Relaxed structures: Ti3Nb2Pd

In Ti3Nb2Pd, a fraction x of the Pd atoms was replaced by Co. Every composition used one cell of 12 atoms with 2 of these sites, and the atoms and the lattice relaxed.

Ti3Nb2Pd (P4/mmm), relaxed in vdW-DF3-opt2 (Quantum ESPRESSO):
{"group": "P4/mmm", "cell": {"a": 3.193, "c": 9.684}, "sites": [["Nb", "2h", 0.5, 0.5, 0.1694], ["Pd", "1d", 0.5, 0.5, 0.5], ["Ti", "1a", 0, 0, 0], ["Ti", "2g", 0, 0, 0.3367]]}

Ti3Nb2Pd (P4/mmm), relaxed in HSE06 (our DFT code):
{"group": "P4/mmm", "cell": {"a": 3.2, "c": 9.765}, "sites": [["Nb", "2h", 0.5, 0.5, 0.1691], ["Pd", "1d", 0.5, 0.5, 0.5], ["Ti", "1a", 0, 0, 0], ["Ti", "2g", 0, 0, 0.3367]]}

Ti6Nb4CoPd (I4/mmm), relaxed in vdW-DF3-opt2 (Quantum ESPRESSO):
{"group": "I4/mmm", "cell": {"a": 4.441, "c": 19.507}, "sites": [["Co", "2b", 0, 0, 0.5], ["Nb", "4e", 0, 0, 0.1647], ["Nb", "4e", 0, 0, 0.3369], ["Pd", "2a", 0, 0, 0], ["Ti", "4d", 0, 0.5, 0.25], ["Ti", "8g", 0, 0.5, 0.0772]]}

Ti6Nb4CoPd (I4/mmm), relaxed in r2SCAN (our DFT code):
{"group": "I4/mmm", "cell": {"a": 4.433, "c": 19.919}, "sites": [["Co", "2b", 0, 0, 0.5], ["Nb", "4e", 0, 0, 0.1638], ["Nb", "4e", 0, 0, 0.3375], ["Pd", "2a", 0, 0, 0], ["Ti", "4d", 0, 0.5, 0.25], ["Ti", "8g", 0, 0.5, 0.076]]}

Ti6Nb4CoPd (I4/mmm), relaxed in HSE06 (our DFT code):
{"group": "I4/mmm", "cell": {"a": 4.387, "c": 20.28}, "sites": [["Co", "2b", 0, 0, 0.5], ["Nb", "4e", 0, 0, 0.1628], ["Nb", "4e", 0, 0, 0.3378], ["Pd", "2a", 0, 0, 0], ["Ti", "4d", 0, 0.5, 0.25], ["Ti", "8g", 0, 0.5, 0.0755]]}

Ti3Nb2Co (P4/mmm), relaxed in PBEsol (our DFT code):
{"group": "P4/mmm", "cell": {"a": 3.057, "c": 9.895}, "sites": [["Co", "1d", 0.5, 0.5, 0.5], ["Nb", "2h", 0.5, 0.5, 0.1765], ["Ti", "1a", 0, 0, 0], ["Ti", "2g", 0, 0, 0.3559]]}

Ti3Nb2Co (P4/mmm), relaxed in r2SCAN (our DFT code):
{"group": "P4/mmm", "cell": {"a": 3.038, "c": 10.385}, "sites": [["Co", "1d", 0.5, 0.5, 0.5], ["Nb", "2h", 0.5, 0.5, 0.1804], ["Ti", "1a", 0, 0, 0], ["Ti", "2g", 0, 0, 0.3613]]}
